Relaxed structures: Ti2CoNi3Si6

A uniaxial stress strained Ti2CoNi3Si6 along [001]. Positive strain is tensile. Indices refer to the conventional cell of the ordered crystal (Amm2). The atoms and the rest of the lattice relaxed, so that the only stress is the imposed one.

Ti2CoNi3Si6 (Amm2), relaxed in PBE (CP2K):
{"group": "Amm2", "cell": {"a": 3.874, "b": 11.144, "c": 7.798}, "sites": [["Co", "2b", 0.5, 0, 0.0008], ["Ni", "2b", 0.5, 0, 0.5034], ["Ni", "4d", 0, 0.2432, 0.7488], ["Si", "4d", 0, 0.1201, 0.9998], ["Si", "4d", 0, 0.124, 0.4994], ["Si", "4e", 0.5, 0.1209, 0.7544], ["Ti", "4e", 0.5, 0.1314, 0.2455]]}

Ti2CoNi3Si6 (Amm2), +1% uniaxial strain along [001], relaxed in PBEsol (VASP):
{"group": "Amm2", "cell": {"a": 3.828, "b": 10.974, "c": 7.776}, "sites": [["Co", "2b", 0.5, 0, 0.0018], ["Ni", "2b", 0.5, 0, 0.5025], ["Ni", "4d", 0, 0.2424, 0.749], ["Si", "4d", 0, 0.1212, 0.0002], ["Si", "4d", 0, 0.1248, 0.4989], ["Si", "4e", 0.5, 0.1197, 0.7541], ["Ti", "4e", 0.5, 0.1312, 0.2457]]}

Ti2CoNi3Si6 (Amm2), +1% uniaxial strain along [001], relaxed in PBE (CP2K):
{"group": "Amm2", "cell": {"a": 3.871, "b": 11.076, "c": 7.87}, "sites": [["Co", "2b", 0.5, 0, 0.0029], ["Ni", "2b", 0.5, 0, 0.5015], ["Ni", "4d", 0, 0.2416, 0.7489], ["Si", "4d", 0, 0.121, 0.0008], ["Si", "4d", 0, 0.1248, 0.4983], ["Si", "4e", 0.5, 0.1186, 0.7544], ["Ti", "4e", 0.5, 0.1319, 0.2455]]}

Ti2CoNi3Si6 (Amm2), +2% uniaxial strain along [001], relaxed in PBEsol (VASP):
{"group": "Amm2", "cell": {"a": 3.823, "b": 10.915, "c": 7.853}, "sites": [["Co", "2b", 0.5, 0, 0.0033], ["Ni", "2b", 0.5, 0, 0.5011], ["Ni", "4d", 0, 0.2411, 0.7489], ["Si", "4d", 0, 0.122, 0.0009], ["Si", "4d", 0, 0.1256, 0.4981], ["Si", "4e", 0.5, 0.1178, 0.7542], ["Ti", "4e", 0.5, 0.1313, 0.2457]]}

Ti2CoNi3Si6 (Amm2), +2% uniaxial strain along [001], relaxed in PBE (CP2K):
{"group": "Amm2", "cell": {"a": 3.868, "b": 11.012, "c": 7.948}, "sites": [["Co", "2b", 0.5, 0, 0.0048], ["Ni", "2b", 0.5, 0, 0.4993], ["Ni", "4d", 0, 0.2399, 0.749], ["Si", "4d", 0, 0.1219, 0.0017], ["Si", "4d", 0, 0.1257, 0.4973], ["Si", "4e", 0.5, 0.1166, 0.7545], ["Ti", "4e", 0.5, 0.1323, 0.2455]]}

Ti2CoNi3Si6 (Amm2), +3% uniaxial strain along [001], relaxed in PBEsol (VASP):
{"group": "Amm2", "cell": {"a": 3.818, "b": 10.864, "c": 7.93}, "sites": [["Co", "2b", 0.5, 0, 0.0044], ["Ni", "2b", 0.5, 0, 0.5001], ["Ni", "4d", 0, 0.2401, 0.7487], ["Si", "4d", 0, 0.1228, 0.0015], ["Si", "4d", 0, 0.1264, 0.4975], ["Si", "4e", 0.5, 0.1165, 0.7543], ["Ti", "4e", 0.5, 0.1314, 0.2457]]}

Ti2CoNi3Si6 (Amm2), +3% uniaxial strain along [001], relaxed in PBE (CP2K):
{"group": "Amm2", "cell": {"a": 3.864, "b": 10.96, "c": 8.026}, "sites": [["Co", "2b", 0.5, 0, 0.0063], ["Ni", "2b", 0.5, 0, 0.4979], ["Ni", "4d", 0, 0.2386, 0.7488], ["Si", "4d", 0, 0.1227, 0.0024], ["Si", "4d", 0, 0.1265, 0.4966], ["Si", "4e", 0.5, 0.1152, 0.7546], ["Ti", "4e", 0.5, 0.1324, 0.2455]]}

Ti2CoNi3Si6 (Amm2), +3% uniaxial strain along [001], other dimensions held, relaxed in PBEsol (VASP):
{"group": "Amm2", "cell": {"a": 3.833, "b": 11.046, "c": 7.93}, "sites": [["Co", "2b", 0.5, 0, 0.0034], ["Ni", "2b", 0.5, 0, 0.501], ["Ni", "4d", 0, 0.241, 0.7488], ["Si", "4d", 0, 0.1219, 0.001], ["Si", "4d", 0, 0.1258, 0.4981], ["Si", "4e", 0.5, 0.1176, 0.7544], ["Ti", "4e", 0.5, 0.1312, 0.2456]]}

Ti2CoNi3Si6 (Amm2), +3% uniaxial strain along [001], other dimensions held, relaxed in PBE (CP2K):
{"group": "Amm2", "cell": {"a": 3.874, "b": 11.153, "c": 8.026}, "sites": [["Co", "2b", 0.5, 0, 0.0051], ["Ni", "2b", 0.5, 0, 0.4991], ["Ni", "4d", 0, 0.2397, 0.7488], ["Si", "4d", 0, 0.1218, 0.0018], ["Si", "4d", 0, 0.1259, 0.4973], ["Si", "4e", 0.5, 0.1163, 0.7546], ["Ti", "4e", 0.5, 0.132, 0.2453]]}
